CrNiTi2O6 (R3)

This crystal was modelled from CoNiTi2O6 (R3; itself made from NiTiO3 by substitution) by replacing Co by Cr.

How was it computed?
VASP relaxed the cell in PBE, with PBE PAW potentials (O, Ti_sv, Cr_pv, Ni), a 520 eV cutoff, Gaussian smearing of 0.1 eV. A copy was also relaxed with the machine-learned potential PET-OMat-S.

Computing times, on virtual CPUs of a shared server
Method | k-points | One run
PBE (VASP) | 8×8×8 | 2.6 min on 8 CPUs
PET-OMat-S | n/a | under 1 s on 1 CPU
One run is the wall time to compute the 10-atom cell from scratch, at fixed geometry with those k-points, plus any analysis of its bands, orbitals and charges, which differs between methods.

The density of states is a broadened average over interpolated bands, and can be 20% or more from the value at the Fermi level itself. PBE often misses the gap of magnetic compounds like this one. Bulk CrNiTi2O6 was computed with parallel spins. At its relaxed geometry under PBE, one antiparallel start ends about 25 meV per magnetic atom lower, so the moment, gap and stability given are not the ground state's.

What does the calculation predict?
Property | PBE | PET-OMat-S
Formation energy (eV/atom) | −2.290 | n/a
Spin moment per atom (μB) | 0.40 | n/a
Volume per atom (Å³) | 10.23 | 10.68
Density of states at E_F (states/eV per atom) | 0.52 | n/a

It has no band gap in PBE, and the states at the Fermi level are mainly Ni d and Ti d.

What is known of its stability?
At 0 K, PET-OMat-S finds it unstable, with imaginary vibration at the zone centre (down to 124i cm⁻¹).

Where are the atoms?
The crystal is trigonal (R3). Its primitive cell in extended XYZ format, in Å:
10
Lattice="-1.4585 2.5262 -4.6275 2.917 0 -4.6275 -1.4585 -2.5262 -4.6275" pbc="T T T"
O -1.644 0.839 -5.787
O 0.096 -1.843 -5.787
O 1.548 1.004 -5.787
O 1.518 -0.789 -8.05
O -0.076 1.709 -8.05
O -1.442 -0.921 -8.05
Ti 0 0 -11.887
Ti 0 0 -2.048
Cr 0 0 -9.096
Ni 0 0 -4.87